Tetragonal Ca2HgNP from first principles

This crystal was derived from Ca2ZnNSb (P4/mmm) by replacing Zn by Hg, then replacing Sb by P.

We optimised the atoms and lattice with plane-wave PBEsol in our DFT code, keeping the symmetry. For comparison we relaxed it with the hybrid HSE06 (our DFT code), the machine-learned potential PET-OMAD-S and r2SCAN (our DFT code).

Computing times, on virtual CPUs of a shared Intel Xeon server
Method | k-points | One run
PBEsol (our DFT code) | 7×7×8 | 32 s on 1 CPU
r2SCAN (our DFT code) | 7×7×8 | 19 s on 1 CPU
TM (VASP) | 7×7×8 | not given
HSE06 (our DFT code) | 6×6×7 | 58 s on 2 CPUs
PET-OMAD-S | n/a | under 1 s on 1 CPU
One run is the wall time to compute the 5-atom cell from scratch, at fixed geometry with those k-points, plus any analysis of its bands, orbitals and charges, which differs between methods.

A machine-learned potential finds that this structure, once disturbed, distorts and gains at least 31 meV per atom. The formation energy's elemental references include orthorhombic P. HSE06 tends to make a metal's bands too wide and its moments too large, so a GGA is often nearer to measurement. The density of states is a broadened average over interpolated bands, and can be 20% or more from the value at the Fermi level itself.

The crystal is tetragonal (P4/mmm). Its primitive cell in JSON:
{"lattice_angstrom": [[4.7613, 0.0, 0.0], [0.0, 4.7613, 0.0], [0.0, 0.0, 4.2683]], "species": ["N", "Ca", "Ca", "Hg", "P"], "fractional": [[0.0, 0.0, 0.5], [0.0, 0.5, 0.5], [0.5, 0.0, 0.5], [0.0, 0.0, 0.0], [0.5, 0.5, 0.0]]}

At 0 K, PBEsol finds it unstable, with imaginary vibration at the zone centre (down to 27i cm⁻¹).

Property | PBEsol | HSE06 | PET-OMAD-S | r2SCAN
Formation energy (eV/atom) | −0.613 | −0.549 | −0.629 | −0.673
Volume per atom (Å³) | 19.35 | 19.83 | 19.29 | 19.88
Bulk modulus (GPa) | 74 | 74 | 73 | 73
Density of states at E_F (states/eV per atom) | 0.21 | 0.08 | n/a | 0.17
Shear modulus (GPa) | 44 | 47 | 44 | 44
Debye temperature from elasticity (K) | 344 | 357 | 345 | 346
Highest phonon at Γ (cm⁻¹) | 573 | 587 | 599 | 574

It has no band gap in PBEsol, and the states at the Fermi level are mainly P p. It has none in HSE06 either.